Computed properties of MgY2Cu (P4mm)

MgY2Cu was derived from MgY2Ag (P4mm) by replacing Ag by Cu.

How was it computed?
Structure relaxed by r2SCAN in our DFT code. Relaxed separately: PBEsol (our DFT code).

Computing times, on virtual CPUs of a shared AMD EPYC server
Method | k-points | One run
r2SCAN (our DFT code) | 10×10×5 | 51 s on 1 CPU
PBEsol (our DFT code) | 10×10×5 | 31 s on 1 CPU
LAK (VASP) | 10×10×5 | not given
HSE06 (our DFT code) | 8×8×4 | 89 s on 2 CPUs
One run is the wall time to compute the 4-atom cell from scratch, at fixed geometry with those k-points, plus any analysis of its bands, orbitals and charges, which differs between methods.

The cell's proportions changed by 22% as it relaxed. The plasma energy is the unscreened one, from the bands' slopes on the Fermi surface, which was sampled on a fine grid of its own, and not on the k-mesh. It is not the plasmon's energy, which is shifted by transitions between bands. Among metals that have been measured, Drude fits to optical data mostly come within 10% of such values for simple and noble metals. They are up to about 40% lower for transition metals and their compounds, and lower still for strongly correlated ones. The mean over directions is a root mean square. The product ρλ of resistivity and mean free path follows from the Fermi surface alone, which was sampled on a fine grid of its own, and not on the k-mesh. It assumes one mean free path λ for all electrons, and gives neither ρ nor λ by itself. The smaller it is, the less resistivity a thin film's or wire's surfaces add. As a guide to real films it is rough: among metals that have been measured, fits to resistivity against thickness match it for some, and are larger for most, at times tenfold. The mean over directions is a harmonic one.

Where are the atoms?
Tetragonal, P4mm (No. 99), with a = 3.358 Å, c = 8.651 Å
Mg 1a (0, 0, 0.595)
Y 1a (0, 0, 0.973), 1b (1/2, 1/2, 0.307)
Cu 1b (1/2, 1/2, 0.766)

What is known of its stability?
At 0 K, r2SCAN finds an imaginary vibration in a supercell of 128 atoms, which may only come from too few k-points, though PBEsol finds no imaginary vibration in a supercell of 128 atoms.

What does the calculation predict?
Property | Method and value
Formation energy (eV/atom) | r2SCAN gives −0.030, PBEsol gives −0.028
Volume per atom (Å³) | r2SCAN gives 24.39, PBEsol gives 23.34
Drude plasma energy (mean over directions), in eV | r2SCAN gives 4.28, PBEsol gives 4.15
Resistivity times mean free path, ρλ (mean over directions), in 10⁻¹⁶ Ω m² | r2SCAN gives 10.3, PBEsol gives 10.0

It has no band gap in r2SCAN, and the states at the Fermi level are mainly Y d. It has none in HSE06 either. Local-orbital PBEsol in the program CP2K has no result, as it failed a test of convergence. The machine-learned potential PET-OMat-S has no result, as it relaxes the crystal to another structure.